Relaxed structures: IrSn

The crystal structure of IrSn was changed from Cmcm to Pnma, CsCl type or CuPt type. The composition was held, and the atoms and the lattice relaxed within each structure's symmetry.

IrSn (P63/mmc), relaxed in r2SCAN (VASP):
{"group": "P6_3/mmc", "cell": {"a": 3.994, "c": 5.642}, "sites": [["Ir", "2a", 0, 0, 0], ["Sn", "2d", "1/3", "2/3", 0.75]]}

IrSn (Cmcm), relaxed in r2SCAN (VASP):
{"group": "Cmcm", "cell": {"a": 3.996, "b": 6.912, "c": 5.643}, "sites": [["Ir", "4b", 0, 0.5, 0], ["Sn", "4c", 0, 0.1664, 0.75]]}

IrSn (Pm-3m), unstable to distortion according to a learned potential, relaxed in r2SCAN (VASP):
{"group": "Pm-3m", "cell": {"a": 3.265}, "sites": [["Ir", "1b", 0.5, 0.5, 0.5], ["Sn", "1a", 0, 0, 0]]}

IrSn (Pm-3m), unstable to distortion according to a learned potential, relaxed in PBEsol (VASP):
{"group": "Pm-3m", "cell": {"a": 3.25}, "sites": [["Ir", "1b", 0.5, 0.5, 0.5], ["Sn", "1a", 0, 0, 0]]}

IrSn (R-3m), unstable to distortion according to a learned potential, relaxed in r2SCAN (VASP):
{"group": "R-3m", "cell": {"a": 3.179, "c": 12.284}, "sites": [["Ir", "3b", 0, 0, 0.5], ["Sn", "3a", 0, 0, 0]]}

IrSn (R-3m), unstable to distortion according to a learned potential, relaxed in PBEsol (VASP):
{"group": "R-3m", "cell": {"a": 3.137, "c": 12.367}, "sites": [["Ir", "3b", 0, 0, 0.5], ["Sn", "3a", 0, 0, 0]]}
